Relaxed structures: Co2Ni2SiGe3

Biaxial strain was applied to Co2Ni2SiGe3 in the (001) plane. Positive strain is tensile. Indices refer to the conventional cell of the ordered crystal (Pm). The atoms and the rest of the lattice relaxed, so that the only stress is the imposed one.

Co2Ni2SiGe3 (Pm), relaxed in PBEsol (GPAW):
{"group": "Pm", "cell": {"a": 5.246, "b": 3.302, "c": 5.828, "beta": 90.12}, "sites": [["Co", "1a", 0.0128, 0, 0.8096], ["Co", "1b", 0.4928, 0.5, 0.3023], ["Ge", "1a", 0.1916, 0, 0.4195], ["Ge", "1a", 0.6863, 0, 0.0787], ["Ge", "1b", 0.8105, 0.5, 0.5817], ["Ni", "1a", 0.5012, 0, 0.6993], ["Ni", "1b", 0.9973, 0.5, 0.1869], ["Si", "1b", 0.3076, 0.5, 0.9221]]}

Co2Ni2SiGe3 (Pm), relaxed in LDA (CP2K):
{"group": "Pm", "cell": {"a": 5.189, "b": 3.252, "c": 5.779, "beta": 90.13}, "sites": [["Co", "1a", 0.0116, 0, 0.8087], ["Co", "1b", 0.4934, 0.5, 0.302], ["Ge", "1a", 0.193, 0, 0.4209], ["Ge", "1a", 0.688, 0, 0.078], ["Ge", "1b", 0.8088, 0.5, 0.5809], ["Ni", "1a", 0.5004, 0, 0.6997], ["Ni", "1b", 0.9982, 0.5, 0.1871], ["Si", "1b", 0.3066, 0.5, 0.9228]]}

Co2Ni2SiGe3 (Pm), -0.8% biaxial strain in the (001) plane, relaxed in PBEsol (GPAW):
{"group": "Pm", "cell": {"a": 5.204, "b": 3.276, "c": 5.878, "beta": 90.16}, "sites": [["Co", "1a", 0.0123, 0, 0.8089], ["Co", "1b", 0.4932, 0.5, 0.3013], ["Ge", "1a", 0.1921, 0, 0.4211], ["Ge", "1a", 0.6862, 0, 0.0771], ["Ge", "1b", 0.8103, 0.5, 0.5801], ["Ni", "1a", 0.5012, 0, 0.7004], ["Ni", "1b", 0.9977, 0.5, 0.1877], ["Si", "1b", 0.3071, 0.5, 0.9233]]}

Co2Ni2SiGe3 (Pm), -0.8% biaxial strain in the (001) plane, relaxed in LDA (CP2K):
{"group": "Pm", "cell": {"a": 5.148, "b": 3.226, "c": 5.826, "beta": 90.16}, "sites": [["Co", "1a", 0.0111, 0, 0.8081], ["Co", "1b", 0.4939, 0.5, 0.301], ["Ge", "1a", 0.1933, 0, 0.4224], ["Ge", "1a", 0.6879, 0, 0.0765], ["Ge", "1b", 0.8088, 0.5, 0.5794], ["Ni", "1a", 0.5004, 0, 0.7006], ["Ni", "1b", 0.9985, 0.5, 0.1879], ["Si", "1b", 0.3062, 0.5, 0.924]]}

Co2Ni2SiGe3 (Pm), +0.8% biaxial strain in the (001) plane, relaxed in PBEsol (GPAW):
{"group": "Pm", "cell": {"a": 5.288, "b": 3.329, "c": 5.78, "beta": 90.09}, "sites": [["Co", "1a", 0.0133, 0, 0.8101], ["Co", "1b", 0.4924, 0.5, 0.3032], ["Ge", "1a", 0.1912, 0, 0.4179], ["Ge", "1a", 0.6864, 0, 0.0802], ["Ge", "1b", 0.8105, 0.5, 0.5832], ["Ni", "1a", 0.5011, 0, 0.6983], ["Ni", "1b", 0.9971, 0.5, 0.1861], ["Si", "1b", 0.3081, 0.5, 0.9209]]}

Co2Ni2SiGe3 (Pm), +0.8% biaxial strain in the (001) plane, relaxed in LDA (CP2K):
{"group": "Pm", "cell": {"a": 5.231, "b": 3.278, "c": 5.733, "beta": 90.09}, "sites": [["Co", "1a", 0.012, 0, 0.8092], ["Co", "1b", 0.4931, 0.5, 0.3028], ["Ge", "1a", 0.1928, 0, 0.4193], ["Ge", "1a", 0.6883, 0, 0.0795], ["Ge", "1b", 0.8086, 0.5, 0.5824], ["Ni", "1a", 0.5002, 0, 0.6988], ["Ni", "1b", 0.998, 0.5, 0.1864], ["Si", "1b", 0.307, 0.5, 0.9216]]}

Co2Ni2SiGe3 (Pm), +1.6% biaxial strain in the (001) plane, relaxed in PBEsol (GPAW):
{"group": "Pm", "cell": {"a": 5.33, "b": 3.355, "c": 5.733, "beta": 90.05}, "sites": [["Co", "1a", 0.0137, 0, 0.8106], ["Co", "1b", 0.492, 0.5, 0.3041], ["Ge", "1a", 0.1909, 0, 0.4162], ["Ge", "1a", 0.6866, 0, 0.0818], ["Ge", "1b", 0.8105, 0.5, 0.5848], ["Ni", "1a", 0.5009, 0, 0.6975], ["Ni", "1b", 0.9969, 0.5, 0.1853], ["Si", "1b", 0.3085, 0.5, 0.9197]]}

Co2Ni2SiGe3 (Pm), +1.6% biaxial strain in the (001) plane, relaxed in LDA (CP2K):
{"group": "Pm", "cell": {"a": 5.273, "b": 3.304, "c": 5.687, "beta": 90.06}, "sites": [["Co", "1a", 0.0124, 0, 0.8096], ["Co", "1b", 0.4927, 0.5, 0.3036], ["Ge", "1a", 0.1927, 0, 0.4176], ["Ge", "1a", 0.6886, 0, 0.081], ["Ge", "1b", 0.8084, 0.5, 0.584], ["Ni", "1a", 0.5, 0, 0.6981], ["Ni", "1b", 0.9979, 0.5, 0.1857], ["Si", "1b", 0.3073, 0.5, 0.9204]]}

Co2Ni2SiGe3 (Pm), +1.6% biaxial strain in the (001) plane, other dimensions held, relaxed in PBEsol (GPAW):
{"group": "Pm", "cell": {"a": 5.33, "b": 3.355, "c": 5.828, "beta": 90.13}, "sites": [["Co", "1a", 0.0125, 0, 0.8093], ["Co", "1b", 0.4931, 0.5, 0.302], ["Ge", "1a", 0.1924, 0, 0.418], ["Ge", "1a", 0.6875, 0, 0.0801], ["Ge", "1b", 0.8095, 0.5, 0.5831], ["Ni", "1a", 0.5001, 0, 0.6996], ["Ni", "1b", 0.9981, 0.5, 0.1867], ["Si", "1b", 0.3068, 0.5, 0.9211]]}

Co2Ni2SiGe3 (Pm), +1.6% biaxial strain in the (001) plane, other dimensions held, relaxed in LDA (CP2K):
{"group": "Pm", "cell": {"a": 5.273, "b": 3.304, "c": 5.779, "beta": 90.13}, "sites": [["Co", "1a", 0.0112, 0, 0.8084], ["Co", "1b", 0.4938, 0.5, 0.3017], ["Ge", "1a", 0.1942, 0, 0.4193], ["Ge", "1a", 0.6896, 0, 0.0796], ["Ge", "1b", 0.8073, 0.5, 0.5825], ["Ni", "1a", 0.4991, 0, 0.7001], ["Ni", "1b", 0.9991, 0.5, 0.1869], ["Si", "1b", 0.3056, 0.5, 0.9216]]}
